Relaxed structures: CsSrBr3

In CsSrBr3, every Br atom was replaced by Cl or I. Each began in the structure of CsSrBr3, and the atoms and the lattice relaxed within its symmetry.

CsSrCl3 (P1), held on the lattice of CsSrBr3, relaxed in PBE (VASP):
5
Lattice="6.0279 -0.005 -0.0041 0.0007 6.0276 0.0007 0.0016 0.0024 6.0274" pbc="T T T"
Cl 3.322 3.022 0.002
Cl 3.322 0.01 3.009
Cl 0.156 3.024 3.039
Sr 3.143 3.024 3.014
Cs 5.493 0.016 5.996
